Computed properties of CaBe2Sb2 (P-3m1)

CaBe2Sb2 was built from CaZn2P2 (P-3m1) by replacing P by Sb, then replacing Zn by Be.

PBEsol: plane-wave DFT (VASP), gave the structure
PET-OMAD-S: machine-learned potential, relaxed for itself

Computing times, on virtual CPUs of a shared server
Method | k-points | One run
PBEsol (VASP) | 10×10×5 | 53 s on 1 CPU
PET-OMAD-S | n/a | under 1 s on 1 CPU
One run is the wall time to compute the 5-atom cell from scratch, at fixed geometry with those k-points, plus any analysis of its bands, orbitals and charges, which differs between methods.

Property | PBEsol | PET-OMAD-S
Band gap (eV) | 0.18 | n/a
Formation energy (eV/atom) | −0.291 | −0.314
Volume per atom (Å³) | 21.62 | 21.47

At 0 K, PET-OMAD-S finds it unstable against strain.

The crystal is trigonal, P-3m1 (No. 164), with a = 4.160 Å, c = 7.215 Å. Its sites are Sb 2d (2/3, 1/3, 0.277); Ca 1a (0, 0, 0); Be 2d (1/3, 2/3, 0.369). Ca has 6 Sb at 3.12 Å; Be has 4 Sb at 2.49 to 2.55 Å.